Relaxed structures: Fe2CoAl

Films of Fe2CoAl with (110) faces were cut to different thicknesses. Each has the bulk's composition, and bare surfaces. The in-plane lattice was held at the bulk's, and all atoms relaxed.

Fe2CoAl (P4/mmm), spin-polarized, relaxed in PBEsol (VASP):
{"group": "P4/mmm", "cell": {"a": 2.701, "c": 6.211}, "sites": [["Al", "1c", 0.5, 0.5, 0], ["Co", "1d", 0.5, 0.5, 0.5], ["Fe", "2g", 0, 0, 0.2629]]}

The (110) surface of Fe2CoAl (P4/mmm), 3.9 Å film, spin-polarized, relaxed in PBEsol (VASP):
8
Lattice="6.2117 0 0 0 3.8196 0 0 0 14.9344" pbc="T T F"
Al 0 0 6.272
Co 3.106 0 6.532
Fe 1.629 1.91 6.641
Fe 4.583 1.91 6.641
Fe 1.629 0 8.293
Fe 4.583 0 8.293
Co 3.106 1.91 8.402
Al 0 1.91 8.662

The (110) surface of Fe2CoAl (P4/mmm), 5.8 Å film, spin-polarized, relaxed in PBEsol (VASP):
12
Lattice="6.2117 0 0 0 3.8196 0 0 0 16.8687" pbc="T T F"
Al 0 0 6.354
Fe 1.675 1.91 6.574
Fe 4.537 1.91 6.574
Co 3.106 0 6.668
Fe 1.549 0 8.434
Fe 4.662 0 8.434
Al 0 1.91 8.434
Co 3.106 1.91 8.434
Co 3.106 0 10.201
Fe 1.675 1.91 10.295
Fe 4.537 1.91 10.295
Al 0 0 10.515

The (110) surface of Fe2CoAl (P4/mmm), 7.7 Å film, spin-polarized, relaxed in PBEsol (VASP):
16
Lattice="6.2117 0 0 0 3.8196 0 0 0 18.8031" pbc="T T F"
Al 0 0 6.355
Co 3.106 0 6.613
Fe 1.678 1.91 6.61
Fe 4.534 1.91 6.61
Fe 1.603 0 8.423
Fe 4.609 0 8.423
Al 0 1.91 8.447
Co 3.106 1.91 8.468
Co 3.106 0 10.335
Al 0 0 10.356
Fe 1.603 1.91 10.38
Fe 4.609 1.91 10.38
Fe 1.678 0 12.193
Fe 4.534 0 12.193
Co 3.106 1.91 12.19
Al 0 1.91 12.448
